Relaxed structures: WSTe

One point defect at a time was put into a sheet of WSTe: S vacancy; W vacancy (12-fold site). The perfect cell has 36 atoms. Its lattice was held, and the atoms relaxed.

A neutral S vacancy in a sheet of WSTe, 36-atom cell, relaxed in HSE06:
35
Lattice="0 -11.4803 0 10.0215 5.7402 0 0 0 16.7708" pbc="T T F"
Te 5.023 -4.514 6.538
Te 4.998 1.227 6.538
Te 1.638 -10.176 6.55
Te 1.643 -4.61 6.55
Te 8.383 -4.436 6.55
Te 8.379 1.13 6.55
S 6.688 -7.371 6.84
S 0 -1.659 6.839
S 3.334 -1.631 6.84
S 3.295 -7.367 6.886
S 6.726 -1.627 6.886
W 3.328 -9.197 8.395
W 0 -9.074 8.413
W 1.61 -6.554 8.439
W 5.018 -6.506 8.377
W 8.364 -6.51 8.359
W 0 -3.508 8.378
W 3.335 -3.475 8.369
W 6.694 -3.457 8.395
W 1.657 -0.77 8.359
W 5.004 -0.766 8.377
W 8.412 -0.814 8.439
W 6.686 2.266 8.369
S 6.699 -7.368 9.888
S 3.333 -7.344 9.915
S 0 -1.643 9.879
S 3.323 -1.628 9.888
S 6.688 -1.604 9.915
S 0 -7.344 10.006
Te 1.639 -10.251 10.21
Te 1.675 -4.539 10.231
Te 5.009 -4.52 10.217
Te 8.383 -4.511 10.21
Te 5.012 1.22 10.217
Te 8.346 1.201 10.231

A neutral S vacancy in a sheet of WSTe, 36-atom cell, relaxed in PBEsol:
35
Lattice="0 -11.41 0 9.969 5.705 0 0 0 16.7708" pbc="T T F"
Te 1.63 -10.116 6.536
Te 1.636 -4.583 6.535
Te 4.996 -4.487 6.525
Te 8.339 -4.411 6.536
Te 8.333 1.122 6.535
Te 4.973 1.218 6.525
S 6.653 -7.325 6.828
S 0 -1.647 6.831
S 3.316 -1.62 6.828
S 3.282 -7.319 6.875
S 6.687 -1.614 6.875
W 3.311 -9.14 8.394
W 0 -9.02 8.411
W 1.607 -6.513 8.438
W 4.994 -6.469 8.377
W 8.317 -6.469 8.359
W 0 -3.489 8.377
W 3.315 -3.451 8.369
W 6.658 -3.435 8.394
W 1.652 -0.764 8.359
W 4.975 -0.764 8.377
W 8.362 -0.808 8.438
W 6.654 2.254 8.369
S 3.32 -7.298 9.924
S 6.664 -7.322 9.9
S 0 -1.631 9.887
S 3.305 -1.617 9.9
S 6.649 -1.593 9.924
S 0 -7.297 10.015
Te 1.631 -10.189 10.224
Te 1.666 -4.511 10.246
Te 4.982 -4.493 10.231
Te 8.338 -4.484 10.224
Te 4.987 1.212 10.231
Te 8.303 1.194 10.246

A neutral S vacancy in a sheet of WSTe, 36-atom cell, relaxed in r2SCAN:
35
Lattice="0 -11.5983 0 10.107 5.7991 0 0 0 16.7708" pbc="T T F"
Te 5.065 -4.562 6.542
Te 5.042 1.237 6.542
Te 1.651 -10.281 6.551
Te 1.655 -4.661 6.555
Te 8.456 -4.482 6.551
Te 8.452 1.138 6.555
S 6.745 -7.446 6.836
S 0 -1.674 6.837
S 3.362 -1.647 6.836
S 3.324 -7.441 6.882
S 6.783 -1.642 6.882
W 3.356 -9.281 8.394
W 0 -9.154 8.41
W 1.626 -6.632 8.44
W 5.062 -6.583 8.377
W 8.435 -6.584 8.358
W 0 -3.534 8.378
W 3.362 -3.5 8.369
W 6.751 -3.482 8.394
W 1.672 -0.785 8.358
W 5.045 -0.784 8.377
W 8.481 -0.833 8.44
W 6.745 2.299 8.369
S 3.363 -7.42 9.919
S 6.756 -7.442 9.891
S 0 -1.658 9.881
S 3.351 -1.643 9.891
S 6.744 -1.621 9.919
S 0 -7.419 10.01
Te 1.652 -10.356 10.206
Te 1.688 -4.586 10.229
Te 5.052 -4.568 10.213
Te 8.455 -4.557 10.206
Te 5.055 1.231 10.213
Te 8.419 1.213 10.229

A neutral W vacancy (12-fold site) in a sheet of WSTe, 36-atom cell, relaxed in HSE06:
35
Lattice="0 -11.4803 0 10.0215 5.7402 0 0 0 16.7708" pbc="T T F"
Te 1.727 -4.5 6.532
Te 8.295 1.24 6.532
Te 1.429 -10.276 6.588
Te 5.145 -4.508 6.562
Te 8.592 -4.536 6.588
Te 4.876 1.232 6.562
S 6.686 -7.381 6.846
S 0 -1.746 6.838
S 3.335 -1.641 6.846
S 3.325 -7.343 6.865
S 0 -7.246 6.879
S 6.696 -1.603 6.865
W 3.181 -9.159 8.385
W 8.407 -6.636 8.385
W 1.655 -6.459 8.385
W 5.041 -6.512 8.385
W 0 -3.526 8.385
W 3.408 -3.458 8.385
W 6.84 -3.418 8.385
W 1.615 -0.896 8.385
W 4.981 -0.772 8.385
W 8.366 -0.719 8.385
W 6.613 2.282 8.385
S 6.686 -7.381 9.925
S 3.325 -7.343 9.905
S 0 -7.246 9.892
S 0 -1.746 9.933
S 3.335 -1.641 9.925
S 6.696 -1.603 9.905
Te 1.429 -10.276 10.183
Te 1.727 -4.5 10.239
Te 5.145 -4.508 10.209
Te 8.592 -4.536 10.183
Te 4.876 1.232 10.209
Te 8.295 1.24 10.239

A neutral W vacancy (12-fold site) in a sheet of WSTe, 36-atom cell, relaxed in PBEsol:
35
Lattice="0 -11.41 0 9.969 5.705 0 0 0 16.7708" pbc="T T F"
Te 1.711 -4.479 6.516
Te 5.112 -4.482 6.539
Te 4.857 1.223 6.539
Te 8.258 1.226 6.516
Te 1.442 -10.201 6.583
Te 8.527 -4.496 6.583
S 6.653 -7.338 6.835
S 0 -1.726 6.831
S 3.316 -1.633 6.835
S 3.316 -7.287 6.856
S 0 -7.237 6.868
S 6.653 -1.582 6.856
W 3.191 -9.096 8.385
W 8.35 -6.591 8.385
W 5.019 -6.465 8.385
W 1.646 -6.429 8.385
W 0 -3.508 8.385
W 3.387 -3.444 8.385
W 6.778 -3.391 8.385
W 1.619 -0.886 8.385
W 4.95 -0.76 8.385
W 8.323 -0.724 8.385
W 6.582 2.261 8.385
S 3.316 -7.287 9.915
S 6.653 -7.338 9.936
S 0 -7.237 9.903
S 0 -1.726 9.94
S 3.316 -1.633 9.936
S 6.653 -1.582 9.915
Te 1.442 -10.201 10.188
Te 5.112 -4.482 10.232
Te 8.527 -4.496 10.188
Te 4.857 1.223 10.232
Te 1.711 -4.479 10.255
Te 8.258 1.226 10.255

A neutral W vacancy (12-fold site) in a sheet of WSTe, 36-atom cell, relaxed in r2SCAN:
35
Lattice="0 -11.5983 0 10.107 5.7991 0 0 0 16.7708" pbc="T T F"
Te 1.74 -4.545 6.537
Te 8.367 1.254 6.537
Te 1.452 -10.384 6.59
Te 5.184 -4.559 6.566
Te 8.655 -4.584 6.59
Te 4.923 1.24 6.566
S 6.74 -7.455 6.843
S 0 -1.755 6.833
S 3.367 -1.656 6.843
S 3.347 -7.42 6.864
S 0 -7.316 6.87
S 6.76 -1.621 6.864
W 3.21 -9.251 8.385
W 8.476 -6.711 8.385
W 5.078 -6.591 8.385
W 1.663 -6.533 8.385
W 0 -3.543 8.385
W 3.435 -3.481 8.385
W 6.897 -3.452 8.385
W 1.631 -0.912 8.385
W 5.029 -0.792 8.385
W 8.444 -0.734 8.385
W 6.672 2.318 8.385
S 6.74 -7.455 9.928
S 3.347 -7.42 9.907
S 0 -7.316 9.901
S 0 -1.755 9.938
S 3.367 -1.656 9.928
S 6.76 -1.621 9.907
Te 1.452 -10.384 10.181
Te 5.184 -4.559 10.205
Te 8.655 -4.584 10.181
Te 1.74 -4.545 10.234
Te 4.923 1.24 10.205
Te 8.367 1.254 10.234
